Relaxed structures: Rb2HfClBr5

In Rb2HfClBr5, every Cl atom was replaced by F or I. Each began in the structure of Rb2HfClBr5, and the atoms and the lattice relaxed within its symmetry.

Rb2HfClBr5 (I4mm), relaxed in MS1 (VASP):
{"group": "I4mm", "cell": {"a": 7.707, "c": 10.743}, "sites": [["Br", "2a", 0, 0, 0.5081], ["Br", "8c", 0.2401, 0.2401, 0.7494], ["Cl", "2a", 0, 0, 0.9777], ["Hf", "2a", 0, 0, 0.7517], ["Rb", "4b", 0, 0.5, 0.4996]]}

Rb2HfClBr5 (I4mm), relaxed in r2SCAN+D3(BJ) (our DFT code):
{"group": "I4mm", "cell": {"a": 7.489, "c": 10.422}, "sites": [["Br", "2a", 0, 0, 0.5016], ["Br", "8c", 0.2465, 0.2465, 0.7491], ["Cl", "2a", 0, 0, 0.9853], ["Hf", "2a", 0, 0, 0.7518], ["Rb", "4b", 0, 0.5, 0.4996]]}

Rb2HfFBr5 (I4mm), unstable to distortion according to a learned potential, relaxed in PBEsol (our DFT code):
{"group": "I4mm", "cell": {"a": 7.528, "c": 10.236}, "sites": [["Br", "2a", 0, 0, 0.5016], ["Br", "8c", 0.2453, 0.2453, 0.7548], ["F", "2a", 0, 0, 0.9462], ["Hf", "2a", 0, 0, 0.7576], ["Rb", "4b", 0, 0.5, 0.0049]]}

Rb2HfFBr5 (I4mm), unstable to distortion according to a learned potential, relaxed in MS1 (VASP):
{"group": "I4mm", "cell": {"a": 7.756, "c": 10.48}, "sites": [["Br", "2a", 0, 0, 0.5058], ["Br", "8c", 0.2395, 0.2395, 0.7555], ["F", "2a", 0, 0, 0.9403], ["Hf", "2a", 0, 0, 0.7571], ["Rb", "4b", 0, 0.5, 0.0046]]}

Rb2HfFBr5 (I4mm), unstable to distortion according to a learned potential, relaxed in r2SCAN+D3(BJ) (our DFT code):
{"group": "I4mm", "cell": {"a": 7.54, "c": 10.177}, "sites": [["Br", "2a", 0, 0, 0.5003], ["Br", "8c", 0.2458, 0.2458, 0.7547], ["F", "2a", 0, 0, 0.9479], ["Hf", "2a", 0, 0, 0.7581], ["Rb", "4b", 0, 0.5, 0.0046]]}

Rb2HfIBr5 (I4mm), relaxed in PBEsol (our DFT code):
{"group": "I4mm", "cell": {"a": 7.565, "c": 10.935}, "sites": [["Br", "2a", 0, 0, 0.5054], ["Br", "8c", 0.2423, 0.2423, 0.7479], ["Hf", "2a", 0, 0, 0.7428], ["I", "2a", 0, 0, 0.0037], ["Rb", "4b", 0, 0.5, 0.4955]]}

Rb2HfIBr5 (I4mm), relaxed in MS1 (VASP):
{"group": "I4mm", "cell": {"a": 7.8, "c": 11.298}, "sites": [["Br", "2a", 0, 0, 0.5117], ["Br", "8c", 0.2361, 0.2361, 0.7474], ["Hf", "2a", 0, 0, 0.7425], ["I", "2a", 0, 0, 0.9977], ["Rb", "4b", 0, 0.5, 0.4964]]}

Rb2HfIBr5 (I4mm), relaxed in r2SCAN+D3(BJ) (our DFT code):
{"group": "I4mm", "cell": {"a": 7.571, "c": 10.977}, "sites": [["Br", "2a", 0, 0, 0.5052], ["Br", "8c", 0.243, 0.243, 0.748], ["Hf", "2a", 0, 0, 0.7428], ["I", "2a", 0, 0, 0.0034], ["Rb", "4b", 0, 0.5, 0.4954]]}
